Relaxed structures: HfSi2

In HfSi2, one Si atom in 20 (next to 4 Hf and 4 Si) was replaced by Na, Nb or Rh. All runs used one cell of 30 atoms, in which the atoms and the lattice relaxed.

HfSi2 (started in C2/c), relaxed in GAM (VASP) (doubtful: it relaxed to a cell whose proportions differ from the given one's by over 8%):
{"group": "Cmcm", "cell": {"a": 3.662, "b": 13.199, "c": 3.585}, "sites": [["Hf", "4c", 0, 0.0988, 0.75], ["Si", "4c", 0, 0.2508, 0.25], ["Si", "4c", 0, 0.4346, 0.75]]}

Na substituting for Si (next to 4 Hf and 4 Si) in HfSi2 (C2/c), 1 in 20, relaxed in r2SCAN (our DFT code):
30
Lattice="-3.6964 0 -7.3338 7.395 0 -3.668 -1.8482 -7.2607 -3.6669" pbc="T T T"
Si -0.01 -6.524 -11.954
Si 1.775 -3.639 -11.98
Hf 1.751 -5.791 -10.09
Hf -1.83 -5.74 -10.097
Si 0.01 -3.629 -10.081
Na 3.698 -3.621 -10.085
Si 1.911 -0.851 -10.105
Si 0.001 -6.476 -8.251
Si 3.697 -6.423 -8.267
Si -1.779 -3.632 -8.312
Hf 0.001 -1.509 -8.251
Si -3.695 -6.423 -8.235
Si 1.781 -3.632 -8.19
Hf 3.695 -1.452 -8.15
Hf -1.749 -5.791 -6.412
Hf 5.547 -5.755 -6.418
Hf 1.831 -5.74 -6.405
Si -0.008 -3.629 -6.421
Si 3.704 -3.633 -6.425
Si -1.909 -0.851 -6.397
Si 1.823 -0.763 -6.405
Si 5.547 -0.738 -6.418
Si 1.849 -3.633 -4.584
Hf 0.003 -1.511 -4.572
Hf 3.696 -1.511 -4.596
Si 0.012 -6.524 -4.547
Si -1.774 -3.639 -4.522
Si 1.875 -0.763 -2.763
Si -0.006 -3.633 -2.743
Hf 0.004 -1.452 -1.018

Na substituting for Si (next to 4 Hf and 4 Si) in HfSi2 (C2/c), 1 in 20, relaxed in PBEsol (our DFT code):
30
Lattice="-3.6867 0 -7.3234 7.3748 0 -3.6624 -1.8433 -7.1433 -3.6617" pbc="T T T"
Si 1.777 -3.58 -11.958
Si -0.011 -6.386 -11.936
Hf -1.827 -5.662 -10.08
Hf 1.752 -5.711 -10.075
Si 0.012 -3.567 -10.069
Na 3.688 -3.569 -10.07
Si 1.9 -0.865 -10.087
Si 3.685 -6.293 -8.254
Si -1.78 -3.574 -8.294
Si -3.684 -6.293 -8.224
Si 0.001 -6.338 -8.239
Si 1.781 -3.574 -8.184
Hf 0.001 -1.469 -8.239
Hf 3.684 -1.418 -8.15
Hf -1.75 -5.711 -6.403
Hf 1.828 -5.662 -6.398
Hf 5.531 -5.673 -6.409
Si -0.011 -3.567 -6.409
Si 3.691 -3.572 -6.421
Si -1.899 -0.865 -6.391
Si 1.82 -0.781 -6.395
Si 5.531 -0.762 -6.409
Si 1.844 -3.575 -4.577
Hf 0.002 -1.473 -4.569
Hf 3.686 -1.473 -4.586
Si 0.012 -6.386 -4.542
Si -1.776 -3.58 -4.521
Si 1.868 -0.781 -2.76
Si -0.003 -3.572 -2.734
Hf 0.004 -1.418 -1.005

Na substituting for Si (next to 4 Hf and 4 Si) in HfSi2 (C2/c), 1 in 20, relaxed in GAM (VASP) (doubtful: it relaxed to a cell whose proportions differ from the given one's by over 8%):
30
Lattice="-3.675 0 -7.2187 7.3491 0 -3.6089 -1.8375 -6.6643 -3.6093" pbc="T T T"
Hf 1.837 -5.353 -13.535
Si 1.769 -3.319 -11.796
Si -0.006 -5.818 -11.746
Hf 1.782 -5.367 -9.926
Hf -1.825 -5.341 -9.934
Na 3.674 -3.358 -9.925
Si 0.014 -3.323 -9.939
Si 1.848 -0.872 -9.928
Si -1.757 -3.326 -8.174
Si -3.674 -5.831 -8.112
Si 0 -5.786 -8.121
Si 3.673 -5.831 -8.129
Si 1.756 -3.326 -8.068
Hf 0 -1.303 -8.121
Hf 3.669 -1.292 -8.077
Hf -1.782 -5.367 -6.315
Hf 1.824 -5.341 -6.307
Si -0.014 -3.323 -6.303
Si 3.66 -3.343 -6.333
Si -1.849 -0.872 -6.314
Si 5.512 -0.879 -6.316
Si 1.825 -0.836 -6.312
Si 0.005 -5.818 -4.495
Si 1.837 -3.325 -4.511
Hf 0.011 -1.313 -4.505
Hf 3.663 -1.313 -4.518
Si -1.77 -3.319 -4.446
Si 0.014 -3.343 -2.69
Si 1.849 -0.836 -2.711
Hf 0.006 -1.292 -0.946

Na substituting for Si (next to 4 Hf and 4 Si) in HfSi2 (C2/c), 1 in 20, relaxed in HSE06 (our DFT code):
30
Lattice="-3.7031 0 -7.325 7.4085 0 -3.6637 -1.8515 -7.2623 -3.6625" pbc="T T T"
Si 1.78 -3.639 -11.962
Si -0.009 -6.516 -11.939
Hf 1.756 -5.788 -10.077
Hf -1.833 -5.74 -10.085
Si 0.006 -3.631 -10.067
Na 3.705 -3.624 -10.073
Si 1.914 -0.862 -10.091
Si 3.704 -6.417 -8.257
Si -1.784 -3.631 -8.298
Si 0.001 -6.463 -8.241
Si -3.702 -6.417 -8.225
Si 1.786 -3.631 -8.184
Hf 0.001 -1.51 -8.241
Hf 3.702 -1.456 -8.141
Hf -1.754 -5.788 -6.405
Hf 5.557 -5.756 -6.41
Hf 1.835 -5.74 -6.397
Si -0.004 -3.631 -6.415
Si 3.714 -3.635 -6.414
Si -1.912 -0.862 -6.391
Si 1.827 -0.771 -6.396
Si 5.557 -0.75 -6.41
Si 1.853 -3.633 -4.579
Hf 0.002 -1.512 -4.566
Hf 3.703 -1.512 -4.592
Si 0.011 -6.516 -4.543
Si -1.778 -3.639 -4.52
Si 1.878 -0.771 -2.761
Si -0.009 -3.635 -2.743
Hf 0.003 -1.456 -1.017

Nb substituting for Si (next to 4 Hf and 4 Si) in HfSi2 (C2/c), 1 in 20, relaxed in r2SCAN (our DFT code):
30
Lattice="-3.7734 0 -7.307 7.5339 0 -3.6469 -1.8867 -7.1404 -3.6535" pbc="T T T"
Si -0.053 -6.391 -11.932
Si 1.818 -3.545 -11.86
Hf 1.708 -5.708 -10.079
Si 1.9 -0.836 -10.073
Hf -1.879 -5.645 -10.04
Nb 3.761 -3.794 -10.041
Si -0.061 -3.552 -10.046
Si 3.752 -6.24 -8.284
Si -0.006 -6.378 -8.217
Si -3.763 -6.24 -8.151
Si -1.842 -3.533 -8.188
Si 1.83 -3.533 -8.247
Hf -0.006 -1.465 -8.217
Hf 3.765 -1.47 -8.189
Hf -1.72 -5.708 -6.356
Hf 5.648 -5.664 -6.387
Hf 1.868 -5.645 -6.395
Si 0.049 -3.552 -6.388
Si 3.777 -3.59 -6.38
Si -1.911 -0.836 -6.361
Si 1.859 -0.775 -6.399
Si 5.648 -0.77 -6.387
Si 1.881 -3.556 -4.564
Si -1.83 -3.545 -4.575
Hf 0.013 -1.456 -4.555
Hf 3.749 -1.456 -4.573
Si 0.042 -6.391 -4.503
Si -0.015 -3.59 -2.748
Si 1.903 -0.775 -2.729
Hf -0.003 -1.47 -0.939

Nb substituting for Si (next to 4 Hf and 4 Si) in HfSi2 (C2/c), 1 in 20, relaxed in PBEsol (our DFT code):
30
Lattice="-3.766 0 -7.3017 7.5139 0 -3.6417 -1.883 -7.014 -3.6509" pbc="T T T"
Si -0.053 -6.252 -11.924
Si 1.821 -3.487 -11.848
Hf 1.711 -5.618 -10.07
Si 1.898 -0.875 -10.057
Hf -1.876 -5.563 -10.034
Nb 3.749 -3.696 -10.031
Si -0.06 -3.487 -10.038
Si 3.737 -6.08 -8.271
Si -0.008 -6.225 -8.21
Si -1.848 -3.479 -8.183
Si 1.832 -3.479 -8.238
Hf -0.008 -1.426 -8.21
Hf 3.757 -1.429 -8.177
Si -3.753 -6.08 -8.15
Hf -1.727 -5.618 -6.351
Hf 1.86 -5.563 -6.386
Hf 5.632 -5.586 -6.38
Si 0.044 -3.487 -6.382
Si 3.765 -3.529 -6.372
Si -1.914 -0.875 -6.363
Si 1.852 -0.794 -6.389
Si 5.632 -0.775 -6.38
Si -1.837 -3.487 -4.573
Si 1.875 -3.494 -4.559
Hf 0.006 -1.411 -4.553
Hf 3.744 -1.411 -4.566
Si 0.037 -6.252 -4.496
Si -0.015 -3.529 -2.747
Si 1.898 -0.794 -2.73
Hf -0.007 -1.429 -0.942

Nb substituting for Si (next to 4 Hf and 4 Si) in HfSi2 (C2/c), 1 in 20, relaxed in GAM (VASP) (doubtful: it relaxed to a cell whose proportions differ from the given one's by over 8%):
30
Lattice="-3.7606 0 -7.1799 7.5102 0 -3.5845 -1.8803 -6.5359 -3.59" pbc="T T T"
Hf 1.87 -5.271 -13.457
Si -0.042 -5.703 -11.726
Si 1.825 -3.23 -11.688
Hf 1.728 -5.283 -9.895
Hf -1.858 -5.25 -9.871
Nb 3.75 -3.376 -9.867
Si -0.03 -3.247 -9.884
Si 1.896 -0.985 -9.876
Si -0.005 -5.666 -8.075
Si 3.737 -5.57 -8.123
Si -1.836 -3.231 -8.085
Si 1.826 -3.231 -8.065
Hf -0.005 -1.262 -8.075
Si -3.747 -5.57 -8.027
Hf 3.757 -1.243 -8.022
Hf -1.738 -5.283 -6.255
Hf 1.848 -5.25 -6.279
Si 3.741 -3.309 -6.293
Si 0.02 -3.247 -6.266
Si -1.906 -0.985 -6.274
Si 1.848 -0.885 -6.277
Si 5.63 -0.856 -6.277
Si -1.835 -3.23 -4.462
Si 1.875 -3.241 -4.485
Hf 0.003 -1.249 -4.469
Hf 3.748 -1.249 -4.501
Si 0.032 -5.703 -4.424
Si 0.009 -3.309 -2.677
Si 1.903 -0.885 -2.693
Hf -0.006 -1.243 -0.948

Nb substituting for Si (next to 4 Hf and 4 Si) in HfSi2 (C2/c), 1 in 20, relaxed in HSE06 (our DFT code):
30
Lattice="-3.7871 0 -7.2892 7.5608 0 -3.6378 -1.8936 -7.1379 -3.6446" pbc="T T T"
Si -0.057 -6.379 -11.905
Si 1.825 -3.538 -11.818
Hf 1.703 -5.702 -10.056
Hf -1.887 -5.641 -10.012
Nb 3.774 -3.827 -10.016
Si -0.072 -3.552 -10.022
Si 1.904 -0.847 -10.046
Si 3.766 -6.218 -8.275
Si -0.006 -6.37 -8.197
Si -1.851 -3.525 -8.153
Si 1.839 -3.525 -8.242
Hf -3.792 -1.47 -8.221
Hf -0.006 -1.465 -8.197
Hf 3.78 -1.47 -8.174
Si -3.778 -6.218 -8.12
Hf 5.668 -5.661 -6.372
Hf 1.875 -5.641 -6.382
Si 0.06 -3.552 -6.373
Si 3.795 -3.593 -6.365
Si 1.865 -0.787 -6.385
Si 5.668 -0.779 -6.372
Hf -1.715 -5.702 -6.338
Si -1.916 -0.847 -6.348
Si 1.888 -3.553 -4.553
Si -1.837 -3.538 -4.577
Hf 3.764 -1.455 -4.565
Si 0.045 -6.379 -4.489
Hf 0.011 -1.455 -4.541
Si -0.02 -3.593 -2.74
Si 1.91 -0.787 -2.721

Rh substituting for Si (next to 4 Hf and 4 Si) in HfSi2 (C2/c), 1 in 20, relaxed in r2SCAN (our DFT code):
30
Lattice="-3.6772 0 -7.2981 7.3468 0 -3.6452 -1.8386 -7.2493 -3.649" pbc="T T T"
Si -0.008 -6.514 -11.875
Si 1.873 -3.628 -11.797
Hf -1.839 -5.735 -10.043
Hf 1.796 -5.733 -10.027
Si -0.023 -3.628 -10.013
Rh 3.67 -3.582 -10.031
Si 1.868 -0.847 -10.043
Si -0.003 -6.465 -8.209
Si -3.678 -6.418 -8.211
Si 3.671 -6.418 -8.206
Si -1.892 -3.622 -8.169
Si 1.885 -3.622 -8.249
Hf -0.003 -1.519 -8.209
Hf 3.672 -1.501 -8.152
Hf 5.509 -5.75 -6.382
Hf -1.803 -5.733 -6.39
Hf 1.832 -5.735 -6.374
Si 0.016 -3.628 -6.404
Si 3.696 -3.631 -6.357
Si -1.875 -0.847 -6.374
Si 1.819 -0.772 -6.372
Si 5.509 -0.723 -6.382
Si -1.88 -3.628 -4.62
Si 1.835 -3.626 -4.56
Hf 0.005 -1.508 -4.558
Hf 3.666 -1.508 -4.561
Si 0.001 -6.514 -4.543
Si -0.026 -3.631 -2.762
Si 1.852 -0.772 -2.747
Hf -0.001 -1.501 -0.967

Rh substituting for Si (next to 4 Hf and 4 Si) in HfSi2 (C2/c), 1 in 20, relaxed in PBEsol (our DFT code):
30
Lattice="-3.6685 0 -7.29 7.3301 0 -3.6415 -1.8343 -7.1286 -3.645" pbc="T T T"
Si -0.008 -6.378 -11.863
Si 1.875 -3.571 -11.779
Hf -1.835 -5.653 -10.032
Hf 1.792 -5.656 -10.018
Si -0.021 -3.566 -10.002
Rh 3.662 -3.494 -10.02
Si 1.872 -0.882 -10.032
Si -3.668 -6.273 -8.202
Si -0.003 -6.324 -8.2
Si 3.662 -6.273 -8.198
Si -1.893 -3.566 -8.153
Si 1.886 -3.566 -8.246
Hf -0.003 -1.479 -8.2
Hf 3.663 -1.457 -8.134
Hf -1.798 -5.656 -6.381
Hf 1.829 -5.653 -6.367
Hf 5.496 -5.67 -6.375
Si 0.015 -3.566 -6.398
Si -1.879 -0.882 -6.368
Si 1.811 -0.79 -6.362
Si 5.496 -0.737 -6.375
Si 3.69 -3.569 -6.347
Si -1.881 -3.571 -4.621
Si 1.831 -3.567 -4.555
Hf 0.002 -1.47 -4.555
Hf 3.66 -1.47 -4.555
Si 0.002 -6.378 -4.536
Si -0.028 -3.569 -2.762
Si 1.851 -0.79 -2.747
Hf -0.001 -1.457 -0.976

Rh substituting for Si (next to 4 Hf and 4 Si) in HfSi2 (C2/c), 1 in 20, relaxed in GAM (VASP) (doubtful: it relaxed to a cell whose proportions differ from the given one's by over 8%):
30
Lattice="-3.687 0 -7.1888 7.3679 0 -3.5914 -1.8435 -6.5958 -3.5944" pbc="T T T"
Hf 1.838 -5.32 -13.476
Si -0.021 -5.775 -11.702
Si 1.849 -3.298 -11.658
Hf -1.839 -5.299 -9.885
Hf 1.751 -5.313 -9.886
Si -0.017 -3.294 -9.88
Rh 3.681 -3.335 -9.882
Si 1.865 -0.925 -9.889
Si -0.003 -5.762 -8.086
Si -3.684 -5.599 -8.054
Si 3.679 -5.599 -8.118
Si -1.857 -3.291 -8.074
Si 1.851 -3.291 -8.099
Hf -0.003 -1.302 -8.086
Hf 3.691 -1.277 -8.032
Hf -1.756 -5.313 -6.287
Hf 1.833 -5.299 -6.287
Si 0.011 -3.294 -6.292
Si 3.696 -3.316 -6.279
Si -1.87 -0.925 -6.284
Si 1.821 -0.897 -6.278
Si 5.525 -0.776 -6.287
Si 0.016 -5.775 -4.47
Si -1.854 -3.298 -4.514
Si 1.841 -3.288 -4.492
Hf -0.015 -1.292 -4.483
Hf 3.697 -1.292 -4.501
Si -0.015 -3.316 -2.704
Si 1.86 -0.897 -2.706
Hf -0.01 -1.277 -0.951

Rh substituting for Si (next to 4 Hf and 4 Si) in HfSi2 (C2/c), 1 in 20, relaxed in HSE06 (our DFT code):
30
Lattice="-3.6842 0 -7.29 7.3604 0 -3.6409 -1.8421 -7.2451 -3.645" pbc="T T T"
Si -0.008 -6.504 -11.862
Si 1.884 -3.626 -11.773
Hf -1.842 -5.73 -10.032
Hf 1.798 -5.732 -10.015
Si -0.023 -3.629 -10
Rh 3.677 -3.573 -10.02
Si 1.874 -0.867 -10.031
Si -0.004 -6.452 -8.199
Si -3.685 -6.399 -8.202
Si 3.678 -6.399 -8.197
Si -1.904 -3.619 -8.152
Si 1.897 -3.619 -8.247
Hf -0.004 -1.518 -8.199
Hf 3.679 -1.496 -8.139
Hf -1.805 -5.732 -6.384
Hf 1.835 -5.73 -6.367
Hf 5.519 -5.748 -6.375
Si 0.016 -3.629 -6.399
Si -1.881 -0.867 -6.368
Si 1.82 -0.782 -6.364
Si 5.519 -0.726 -6.375
Si 3.706 -3.629 -6.349
Si -1.891 -3.626 -4.626
Si 1.839 -3.623 -4.554
Hf 0.003 -1.506 -4.553
Hf 3.674 -1.506 -4.556
Si 0.001 -6.504 -4.537
Si -0.029 -3.629 -2.76
Si 1.857 -0.782 -2.745
Hf -0.002 -1.496 -0.97
